Relaxed structures: ZrNb5N6

One point defect at a time was put into ZrNb5N6: N vacancy; Zr vacancy; Nb vacancy (site 2 of 2). The perfect cell has 48 atoms. Its lattice was held, and the atoms relaxed.

ZrNb5N6 (R32), relaxed in r2SCAN:
{"group": "R32", "cell": {"a": 5.197, "c": 16.708}, "sites": [["N", "18f", 0.0001, 0.6619, 0.0849], ["Nb", "6c", 0, 0, 0.3333], ["Nb", "9e", 0, 0.3334, 0.5], ["Zr", "3a", 0, 0, 0]]}

A neutral N vacancy in ZrNb5N6 (R32), 48-atom cell, relaxed in r2SCAN:
47
Lattice="0 -6.0006 -5.5694 -5.1966 3.0003 -5.5694 5.1966 3.0003 -5.5694" pbc="T T T"
Nb -0.861 1.494 -13.912
N 0.88 -1.48 -12.554
N -1.725 -0.021 -12.558
N 0.838 1.501 -12.527
Nb -2.601 -1.504 -11.136
Nb 2.586 -1.494 -11.134
Nb -0.013 -0.03 -11.113
Zr -2.584 1.5 -11.134
Zr 2.605 1.499 -11.127
Nb -0.013 3.026 -11.116
N -1.756 -3 -9.719
N 3.44 -3.002 -9.721
N -4.316 -1.476 -9.712
N 0.874 -1.501 -9.718
N -1.731 -0.031 -9.718
N 3.495 -0.034 -9.718
N -1.728 3.033 -9.721
N 0.879 4.5 -9.713
Nb -0.858 -4.495 -8.355
Nb 1.731 -3.006 -8.358
Nb -0.861 -1.492 -8.355
Nb 1.748 -0.03 -8.373
Nb -0.891 1.502 -8.382
Nb 4.322 1.499 -8.355
Nb 1.752 3.034 -8.373
Nb -0.861 4.493 -8.354
Nb -3.465 -2.987 -8.342
Nb -3.469 -0.003 -8.344
N 0.88 -4.48 -6.987
N -1.717 -3.016 -6.985
N 0.843 -1.503 -6.981
N -1.72 0.016 -6.984
N 3.48 0.019 -6.986
N -4.316 1.485 -6.991
N 0.878 1.478 -7.037
N -1.76 3.002 -6.987
N 3.447 3.002 -6.987
Zr -0.002 -5.992 -5.566
Nb -0.001 -3 -5.568
Nb 0.005 0.001 -5.583
Nb -2.609 1.491 -5.565
Nb 2.591 1.502 -5.585
Zr -0.002 2.988 -5.586
N 0.838 -1.5 -4.152
N -1.699 0.031 -4.151
N 0.88 1.476 -4.161
Nb 1.729 0.002 -2.789

A neutral N vacancy in ZrNb5N6 (R32), 48-atom cell, relaxed in PBEsol:
47
Lattice="0 -5.9777 -5.4986 -5.1768 2.9889 -5.4986 5.1768 2.9889 -5.4986" pbc="T T T"
Nb 1.725 0.014 -13.732
Nb -0.858 1.486 -13.732
N 0.877 -1.474 -12.392
N -1.719 -0.025 -12.397
N 0.832 1.496 -12.359
Nb -2.591 -1.499 -10.994
Nb 2.575 -1.488 -10.993
Nb -0.013 -0.032 -10.974
Zr -2.572 1.495 -10.992
Zr 2.593 1.493 -10.982
Nb -0.013 3.018 -10.978
N -1.752 -2.989 -9.597
N 3.424 -2.991 -9.599
N -4.299 -1.467 -9.589
N 0.871 -1.494 -9.597
N -1.724 -0.033 -9.596
N 3.484 -0.037 -9.596
N -1.721 3.026 -9.6
N 0.877 4.483 -9.593
Nb 1.723 -2.995 -8.252
Nb 1.743 -0.032 -8.266
Nb -0.888 1.497 -8.276
Nb 1.745 3.023 -8.266
Nb -0.854 -4.477 -8.249
Nb -0.858 -1.487 -8.249
Nb -3.455 -0.002 -8.235
Nb 4.303 1.495 -8.25
Nb -0.856 4.476 -8.248
N 0.876 1.471 -6.954
N 0.878 -4.46 -6.896
N -1.708 -3.007 -6.893
N 0.837 -1.501 -6.889
N -1.712 0.018 -6.893
N 3.47 0.021 -6.895
N -4.3 1.481 -6.901
N -1.758 2.99 -6.896
N 3.434 2.993 -6.895
Zr -0.002 -5.968 -5.495
Nb 0 -2.989 -5.496
Nb 0.005 0.001 -5.516
Nb -2.6 1.484 -5.494
Nb 2.582 1.498 -5.517
Zr -0.003 2.975 -5.517
N 0.833 -1.494 -4.101
N -1.69 0.032 -4.101
N 0.878 1.469 -4.113
Nb 1.721 0.001 -2.755

A neutral Zr vacancy in ZrNb5N6 (R32), 48-atom cell, relaxed in r2SCAN:
{"group": "R32", "cell": {"a": 10.393, "c": 16.708}, "sites": [["N", "18f", 0.0001, 0.1731, 0.085], ["N", "18f", 0.0011, 0.6695, 0.9154], ["N", "18f", 0.0024, 0.1658, 0.7525], ["N", "18f", 0.0027, 0.1661, 0.5825], ["Nb", "6c", 0, 0, 0.3324], ["Nb", "9e", 0, 0.3327, 0.5], ["Nb", "9e", 0, 0.8333, 0.5], ["Nb", "18f", 0.0004, 0.8349, 0.8367], ["Nb", "18f", 0.007, 0.5011, 0.6665], ["Zr", "9d", 0, 0.5008, 0]]}

A neutral Zr vacancy in ZrNb5N6 (R32), 48-atom cell, relaxed in PBEsol:
{"group": "R32", "cell": {"a": 10.354, "c": 16.496}, "sites": [["N", "18f", 0.0001, 0.1722, 0.085], ["N", "18f", 0.0012, 0.6693, 0.9154], ["N", "18f", 0.0028, 0.1659, 0.7523], ["N", "18f", 0.003, 0.1661, 0.5825], ["Nb", "6c", 0, 0, 0.3325], ["Nb", "9e", 0, 0.3327, 0.5], ["Nb", "9e", 0, 0.8332, 0.5], ["Nb", "18f", 0.0002, 0.8347, 0.8366], ["Nb", "18f", 0.0072, 0.5018, 0.6665], ["Zr", "9d", 0, 0.5004, 0]]}

A neutral Nb vacancy (site 2 of 2) in ZrNb5N6 (R32), 48-atom cell, relaxed in r2SCAN:
{"group": "R3", "cell": {"a": 10.393, "c": 16.708}, "sites": [["N", "9b", 0.0007, 0.1681, 0.0846], ["N", "9b", 0.0012, 0.1687, 0.9145], ["N", "9b", 0.0021, 0.667, 0.7508], ["N", "9b", 0.0037, 0.1748, 0.5801], ["N", "9b", 0.0041, 0.1749, 0.7528], ["N", "9b", 0.0045, 0.6685, 0.5825], ["N", "9b", 0.166, 0.0022, 0.4185], ["N", "9b", 0.1661, 0.0022, 0.2495], ["Nb", "3a", 0, 0, 0.3338], ["Nb", "9b", 0, 0.4946, 0.3332], ["Nb", "9b", 0.0015, 0.3341, 0.8333], ["Nb", "9b", 0.1649, 0.8313, 0.0001], ["Nb", "9b", 0.1655, 0.1654, 0.5028], ["Nb", "9b", 0.1656, 0.1649, 0.83], ["Nb", "9b", 0.1661, 0.667, 0.8338], ["Zr", "3a", 0, 0, 0.9995], ["Zr", "9b", 0.1665, 0.3389, 0.3334]]}

A neutral Nb vacancy (site 2 of 2) in ZrNb5N6 (R32), 48-atom cell, relaxed in PBEsol:
{"group": "R3", "cell": {"a": 10.354, "c": 16.496}, "sites": [["N", "9b", 0.0005, 0.6694, 0.0843], ["N", "9b", 0.0006, 0.1683, 0.0846], ["N", "9b", 0.0012, 0.1689, 0.9146], ["N", "9b", 0.0038, 0.1737, 0.5801], ["N", "9b", 0.0041, 0.1738, 0.7528], ["N", "9b", 0.0047, 0.6676, 0.5823], ["N", "9b", 0.1658, 0.0022, 0.4184], ["N", "9b", 0.166, 0.0022, 0.2495], ["Nb", "3a", 0, 0, 0.3338], ["Nb", "9b", 0.0013, 0.3341, 0.8333], ["Nb", "9b", 0.0014, 0.4966, 0.3332], ["Nb", "9b", 0.1656, 0.8321, 0.0001], ["Nb", "9b", 0.1657, 0.1649, 0.8301], ["Nb", "9b", 0.1658, 0.1656, 0.5027], ["Nb", "9b", 0.1663, 0.6668, 0.8338], ["Zr", "3a", 0, 0, 0.9995], ["Zr", "9b", 0.1677, 0.3396, 0.3334]]}
